Relaxed structures: YAlO3

In YAlO3, one Al atom in 8 was replaced by Ti, Co or As. All runs used one cell of 40 atoms, in which the atoms and the lattice relaxed.

YAlO3 (Pnma), relaxed in r2SCAN+D3(BJ):
{"group": "Pnma", "cell": {"a": 5.306, "b": 7.357, "c": 5.167}, "sites": [["Al", "4a", 0, 0, 0], ["O", "4c", 0.0212, 0.75, 0.9164], ["O", "8d", 0.2068, 0.5441, 0.2936], ["Y", "4c", 0.0521, 0.25, 0.5119]]}

Ti substituting for Al in YAlO3 (Pnma), 1 in 8, spin-polarized, relaxed in HSE06:
{"group": "P-1", "cell": {"a": 7.477, "b": 7.489, "c": 9.014, "alpha": 113.53, "beta": 113.4, "gamma": 92.15}, "sites": [["Al", "1c", 0, 0.5, 0], ["Al", "1d", 0.5, 0, 0], ["Al", "1e", 0.5, 0.5, 0], ["Al", "2i", 0.2506, 0.7506, 0.5006], ["Al", "2i", 0.251, 0.2515, 0.5017], ["O", "2i", 0.0225, 0.8186, 0.5464], ["O", "2i", 0.0688, 0.5928, 0.252], ["O", "2i", 0.0743, 0.7639, 0.0495], ["O", "2i", 0.1642, 0.191, 0.2585], ["O", "2i", 0.2288, 0.5252, 0.5491], ["O", "2i", 0.2368, 0.0267, 0.9515], ["O", "2i", 0.272, 0.9776, 0.4542], ["O", "2i", 0.2735, 0.4725, 0.0445], ["O", "2i", 0.344, 0.3207, 0.75], ["O", "2i", 0.4276, 0.7259, 0.9544], ["O", "2i", 0.4333, 0.9059, 0.7489], ["O", "2i", 0.4753, 0.6811, 0.4516], ["Ti", "1a", 0, 0, 0], ["Y", "2i", 0.089, 0.1497, 0.7487], ["Y", "2i", 0.103, 0.6587, 0.7494], ["Y", "2i", 0.3992, 0.8381, 0.2511], ["Y", "2i", 0.4163, 0.3559, 0.251]]}

Ti substituting for Al in YAlO3 (Pnma), 1 in 8, spin-polarized, relaxed in PBEsol:
{"group": "P-1", "cell": {"a": 7.469, "b": 7.486, "c": 8.999, "alpha": 113.52, "beta": 113.27, "gamma": 92.25}, "sites": [["Al", "1c", 0, 0.5, 0], ["Al", "1d", 0.5, 0, 0], ["Al", "1e", 0.5, 0.5, 0], ["Al", "2i", 0.2504, 0.7506, 0.5007], ["Al", "2i", 0.2508, 0.2517, 0.5022], ["O", "2i", 0.0231, 0.8196, 0.5474], ["O", "2i", 0.0685, 0.5922, 0.2518], ["O", "2i", 0.0749, 0.7651, 0.0495], ["O", "2i", 0.1645, 0.1906, 0.2578], ["O", "2i", 0.2286, 0.5252, 0.5496], ["O", "2i", 0.2362, 0.0274, 0.9519], ["O", "2i", 0.2723, 0.9775, 0.4535], ["O", "2i", 0.2732, 0.4726, 0.0454], ["O", "2i", 0.3434, 0.3198, 0.7504], ["O", "2i", 0.4269, 0.7257, 0.9539], ["O", "2i", 0.4338, 0.9066, 0.7492], ["O", "2i", 0.4751, 0.6804, 0.4513], ["Ti", "1a", 0, 0, 0], ["Y", "2i", 0.0874, 0.1494, 0.7495], ["Y", "2i", 0.1024, 0.6601, 0.7505], ["Y", "2i", 0.3995, 0.8377, 0.2511], ["Y", "2i", 0.4167, 0.3556, 0.2511]]}

Ti substituting for Al in YAlO3 (Pnma), 1 in 8, spin-polarized, relaxed in r2SCAN:
{"group": "P-1", "cell": {"a": 7.487, "b": 7.5, "c": 9.03, "alpha": 113.57, "beta": 113.39, "gamma": 92.03}, "sites": [["Al", "1c", 0, 0.5, 0], ["Al", "1d", 0.5, 0, 0], ["Al", "1e", 0.5, 0.5, 0], ["Al", "2i", 0.2505, 0.7505, 0.5006], ["Al", "2i", 0.251, 0.2517, 0.5021], ["O", "2i", 0.0222, 0.8175, 0.5457], ["O", "2i", 0.0702, 0.5929, 0.2519], ["O", "2i", 0.0735, 0.7634, 0.0486], ["O", "2i", 0.1644, 0.1897, 0.2587], ["O", "2i", 0.2293, 0.5248, 0.5484], ["O", "2i", 0.2375, 0.0268, 0.9526], ["O", "2i", 0.2716, 0.9781, 0.455], ["O", "2i", 0.2729, 0.4727, 0.0438], ["O", "2i", 0.3442, 0.3219, 0.7502], ["O", "2i", 0.4286, 0.7263, 0.9553], ["O", "2i", 0.4319, 0.9057, 0.749], ["O", "2i", 0.4756, 0.6823, 0.4523], ["Ti", "1a", 0, 0, 0], ["Y", "2i", 0.0896, 0.149, 0.749], ["Y", "2i", 0.1032, 0.6579, 0.7499], ["Y", "2i", 0.399, 0.8392, 0.2512], ["Y", "2i", 0.4153, 0.3563, 0.251]]}

Co substituting for Al in YAlO3 (Pnma), 1 in 8, spin-polarized, relaxed in HSE06:
{"group": "P-1", "cell": {"a": 7.465, "b": 7.47, "c": 8.994, "alpha": 113.58, "beta": 113.5, "gamma": 92.08}, "sites": [["Al", "1c", 0, 0.5, 0], ["Al", "1d", 0.5, 0, 0], ["Al", "1e", 0.5, 0.5, 0], ["Al", "2i", 0.2496, 0.7506, 0.4999], ["Al", "2i", 0.2512, 0.2519, 0.5022], ["Co", "1a", 0, 0, 0], ["O", "2i", 0.0239, 0.3185, 0.547], ["O", "2i", 0.0687, 0.0942, 0.2531], ["O", "2i", 0.0744, 0.2845, 0.0499], ["O", "2i", 0.156, 0.684, 0.2509], ["O", "2i", 0.2285, 0.5248, 0.9544], ["O", "2i", 0.2285, 0.0239, 0.5467], ["O", "2i", 0.272, 0.4768, 0.4539], ["O", "2i", 0.2822, 0.9747, 0.0482], ["O", "2i", 0.3409, 0.8187, 0.7487], ["O", "2i", 0.4295, 0.2285, 0.9555], ["O", "2i", 0.4304, 0.4066, 0.7501], ["O", "2i", 0.4767, 0.1822, 0.454], ["Y", "2i", 0.0901, 0.6462, 0.7506], ["Y", "2i", 0.1046, 0.1625, 0.7506], ["Y", "2i", 0.3988, 0.3389, 0.2502], ["Y", "2i", 0.4112, 0.8521, 0.2505]]}

Co substituting for Al in YAlO3 (Pnma), 1 in 8, spin-polarized, relaxed in PBEsol:
{"group": "P-1", "cell": {"a": 7.466, "b": 7.468, "c": 8.99, "alpha": 113.43, "beta": 113.56, "gamma": 92.26}, "sites": [["Al", "1c", 0, 0.5, 0], ["Al", "1d", 0.5, 0, 0], ["Al", "1e", 0.5, 0.5, 0], ["Al", "2i", 0.2505, 0.7495, 0.4998], ["Al", "2i", 0.2516, 0.2505, 0.5034], ["Co", "1a", 0, 0, 0], ["O", "2i", 0.0231, 0.7281, 0.5471], ["O", "2i", 0.0254, 0.2351, 0.9497], ["O", "2i", 0.0944, 0.566, 0.2509], ["O", "2i", 0.1806, 0.9762, 0.4525], ["O", "2i", 0.185, 0.1602, 0.2539], ["O", "2i", 0.234, 0.9248, 0.9516], ["O", "2i", 0.2746, 0.5714, 0.0464], ["O", "2i", 0.3182, 0.3426, 0.7505], ["O", "2i", 0.3194, 0.5235, 0.5478], ["O", "2i", 0.4088, 0.9309, 0.7488], ["O", "2i", 0.4735, 0.2731, 0.0454], ["O", "2i", 0.4764, 0.7716, 0.4517], ["Y", "2i", 0.1484, 0.0868, 0.7509], ["Y", "2i", 0.1615, 0.6014, 0.7498], ["Y", "2i", 0.3371, 0.896, 0.2482], ["Y", "2i", 0.3532, 0.4121, 0.2493]]}

Co substituting for Al in YAlO3 (Pnma), 1 in 8, spin-polarized, relaxed in r2SCAN:
{"group": "P-1", "cell": {"a": 7.478, "b": 7.48, "c": 9.017, "alpha": 113.66, "beta": 113.54, "gamma": 91.97}, "sites": [["Al", "1c", 0, 0.5, 0], ["Al", "1d", 0.5, 0, 0], ["Al", "1e", 0.5, 0.5, 0], ["Al", "2i", 0.2494, 0.7504, 0.4999], ["Al", "2i", 0.2516, 0.2524, 0.5029], ["Co", "1a", 0, 0, 0], ["O", "2i", 0.0238, 0.3175, 0.5466], ["O", "2i", 0.0705, 0.0942, 0.2538], ["O", "2i", 0.0736, 0.2846, 0.0488], ["O", "2i", 0.1557, 0.6827, 0.251], ["O", "2i", 0.2289, 0.5247, 0.9551], ["O", "2i", 0.2292, 0.0236, 0.5462], ["O", "2i", 0.2712, 0.477, 0.4542], ["O", "2i", 0.2823, 0.9747, 0.0474], ["O", "2i", 0.3408, 0.8199, 0.7487], ["O", "2i", 0.4296, 0.4067, 0.7503], ["O", "2i", 0.4304, 0.2289, 0.9562], ["O", "2i", 0.477, 0.1834, 0.4546], ["Y", "2i", 0.091, 0.6465, 0.7512], ["Y", "2i", 0.105, 0.1614, 0.7506], ["Y", "2i", 0.3977, 0.339, 0.2497], ["Y", "2i", 0.4098, 0.8525, 0.2503]]}

As substituting for Al in YAlO3 (Pnma), 1 in 8, relaxed in HSE06:
{"group": "P-1", "cell": {"a": 7.509, "b": 7.512, "c": 9.069, "alpha": 113.3, "beta": 113.47, "gamma": 92.29}, "sites": [["Al", "1c", 0, 0.5, 0], ["Al", "1d", 0.5, 0, 0], ["Al", "1e", 0.5, 0.5, 0], ["Al", "2i", 0.2495, 0.7521, 0.4995], ["Al", "2i", 0.2501, 0.2515, 0.5036], ["As", "1a", 0, 0, 0], ["O", "2i", 0.0243, 0.3221, 0.5527], ["O", "2i", 0.0629, 0.0986, 0.2676], ["O", "2i", 0.0826, 0.2967, 0.0589], ["O", "2i", 0.1564, 0.6902, 0.2513], ["O", "2i", 0.229, 0.5286, 0.9547], ["O", "2i", 0.2316, 0.0252, 0.552], ["O", "2i", 0.2744, 0.4779, 0.4559], ["O", "2i", 0.2918, 0.9753, 0.0545], ["O", "2i", 0.3392, 0.8156, 0.7478], ["O", "2i", 0.4268, 0.23, 0.9571], ["O", "2i", 0.4287, 0.4054, 0.7501], ["O", "2i", 0.4766, 0.1821, 0.4547], ["Y", "2i", 0.0888, 0.6434, 0.747], ["Y", "2i", 0.1071, 0.1668, 0.7502], ["Y", "2i", 0.4067, 0.3432, 0.2557], ["Y", "2i", 0.4153, 0.8516, 0.2527]]}

As substituting for Al in YAlO3 (Pnma), 1 in 8, relaxed in PBEsol:
{"group": "P-1", "cell": {"a": 7.506, "b": 7.509, "c": 9.067, "alpha": 113.3, "beta": 113.39, "gamma": 92.38}, "sites": [["Al", "1c", 0, 0.5, 0], ["Al", "1d", 0.5, 0, 0], ["Al", "1e", 0.5, 0.5, 0], ["Al", "2i", 0.2493, 0.7521, 0.4995], ["Al", "2i", 0.2503, 0.2518, 0.5037], ["As", "1a", 0, 0, 0], ["O", "2i", 0.0249, 0.323, 0.5534], ["O", "2i", 0.0615, 0.0978, 0.2677], ["O", "2i", 0.0842, 0.2975, 0.0601], ["O", "2i", 0.1567, 0.6908, 0.2511], ["O", "2i", 0.2288, 0.529, 0.9542], ["O", "2i", 0.2315, 0.0254, 0.5525], ["O", "2i", 0.2745, 0.4777, 0.4552], ["O", "2i", 0.2923, 0.9757, 0.0561], ["O", "2i", 0.3383, 0.815, 0.748], ["O", "2i", 0.4262, 0.2293, 0.9565], ["O", "2i", 0.4295, 0.4062, 0.7503], ["O", "2i", 0.4762, 0.1813, 0.4541], ["Y", "2i", 0.0878, 0.6436, 0.7473], ["Y", "2i", 0.1073, 0.1674, 0.7504], ["Y", "2i", 0.4068, 0.3421, 0.2556], ["Y", "2i", 0.4157, 0.8513, 0.2528]]}

As substituting for Al in YAlO3 (Pnma), 1 in 8, relaxed in r2SCAN:
{"group": "P-1", "cell": {"a": 7.52, "b": 7.523, "c": 9.09, "alpha": 113.37, "beta": 113.47, "gamma": 92.18}, "sites": [["Al", "1c", 0, 0.5, 0], ["Al", "1d", 0.5, 0, 0], ["Al", "1e", 0.5, 0.5, 0], ["Al", "2i", 0.2492, 0.7521, 0.4994], ["Al", "2i", 0.2503, 0.2519, 0.504], ["As", "1a", 0, 0, 0], ["O", "2i", 0.0242, 0.3212, 0.5522], ["O", "2i", 0.0642, 0.0989, 0.2683], ["O", "2i", 0.0825, 0.2971, 0.0585], ["O", "2i", 0.156, 0.689, 0.2512], ["O", "2i", 0.2295, 0.5288, 0.9556], ["O", "2i", 0.232, 0.0248, 0.5513], ["O", "2i", 0.2738, 0.4784, 0.4565], ["O", "2i", 0.2922, 0.9756, 0.0544], ["O", "2i", 0.3391, 0.8171, 0.7478], ["O", "2i", 0.4276, 0.4055, 0.7503], ["O", "2i", 0.4278, 0.2303, 0.9579], ["O", "2i", 0.477, 0.1833, 0.4556], ["Y", "2i", 0.0897, 0.6433, 0.7473], ["Y", "2i", 0.1076, 0.1658, 0.7504], ["Y", "2i", 0.4063, 0.3436, 0.2556], ["Y", "2i", 0.4142, 0.8518, 0.2529]]}

As substituting for Al in YAlO3 (Pnma), 1 in 8, relaxed in r2SCAN+D3(BJ):
{"group": "P-1", "cell": {"a": 7.497, "b": 7.5, "c": 9.065, "alpha": 113.39, "beta": 113.47, "gamma": 92.14}, "sites": [["Al", "1c", 0, 0.5, 0], ["Al", "1d", 0.5, 0, 0], ["Al", "1e", 0.5, 0.5, 0], ["Al", "2i", 0.2491, 0.752, 0.4994], ["Al", "2i", 0.2503, 0.252, 0.5041], ["As", "1a", 0, 0, 0], ["O", "2i", 0.0242, 0.321, 0.552], ["O", "2i", 0.0646, 0.0987, 0.2682], ["O", "2i", 0.0826, 0.297, 0.0583], ["O", "2i", 0.1559, 0.6886, 0.2511], ["O", "2i", 0.2297, 0.5289, 0.9559], ["O", "2i", 0.2319, 0.0246, 0.551], ["O", "2i", 0.2737, 0.4786, 0.4566], ["O", "2i", 0.292, 0.9755, 0.0544], ["O", "2i", 0.339, 0.8176, 0.7479], ["O", "2i", 0.4272, 0.4056, 0.7504], ["O", "2i", 0.428, 0.2302, 0.9581], ["O", "2i", 0.477, 0.1836, 0.4558], ["Y", "2i", 0.09, 0.6432, 0.7474], ["Y", "2i", 0.1078, 0.1655, 0.7505], ["Y", "2i", 0.4061, 0.3438, 0.2556], ["Y", "2i", 0.414, 0.852, 0.253]]}
